Relaxed structures: Zr2Ga3Al3

Biaxial strain was applied to Zr2Ga3Al3 in the (001) plane. Positive strain is tensile. The atoms and the rest of the lattice relaxed, so that the only stress is the imposed one.

Zr2Ga3Al3 (I-4m2), -1.6% biaxial strain in the (001) plane, relaxed in PBEsol (GPAW):
{"group": "I-4m2", "cell": {"a": 3.906, "c": 17.212}, "sites": [["Al", "2d", 0, 0.5, 0.75], ["Al", "4e", 0, 0, 0.1273], ["Ga", "2c", 0, 0.5, 0.25], ["Ga", "4f", 0, 0.5, 0.0002], ["Zr", "4e", 0, 0, 0.3821]]}

Zr2Ga3Al3 (I-4m2), -0.8% biaxial strain in the (001) plane, relaxed in PBEsol (GPAW):
{"group": "I-4m2", "cell": {"a": 3.937, "c": 17.147}, "sites": [["Al", "2c", 0, 0.5, 0.25], ["Al", "4e", 0, 0, 0.3727], ["Ga", "2d", 0, 0.5, 0.75], ["Ga", "4f", 0, 0.5, 0.5002], ["Zr", "4e", 0, 0, 0.1176]]}

Zr2Ga3Al3 (I-4m2), +0.8% biaxial strain in the (001) plane, relaxed in PBEsol (GPAW):
{"group": "I-4m2", "cell": {"a": 4.001, "c": 17.009}, "sites": [["Al", "2c", 0, 0.5, 0.25], ["Al", "4e", 0, 0, 0.3726], ["Ga", "2d", 0, 0.5, 0.75], ["Ga", "4f", 0, 0.5, 0.5003], ["Zr", "4e", 0, 0, 0.117]]}

Zr2Ga3Al3 (I-4m2), +1.6% biaxial strain in the (001) plane, relaxed in PBEsol (GPAW):
{"group": "I-4m2", "cell": {"a": 4.033, "c": 16.938}, "sites": [["Al", "2d", 0, 0.5, 0.75], ["Al", "4e", 0, 0, 0.1275], ["Ga", "2c", 0, 0.5, 0.25], ["Ga", "4f", 0, 0.5, 0.0003], ["Zr", "4e", 0, 0, 0.3833]]}

Zr2Ga3Al3 (I-4m2), +1.6% biaxial strain in the (001) plane, other dimensions held, relaxed in PBEsol (GPAW):
{"group": "I-4m2", "cell": {"a": 4.033, "c": 17.078}, "sites": [["Al", "2c", 0, 0.5, 0.25], ["Al", "4e", 0, 0, 0.3727], ["Ga", "2d", 0, 0.5, 0.75], ["Ga", "4f", 0, 0.5, 0.5003], ["Zr", "4e", 0, 0, 0.1168]]}
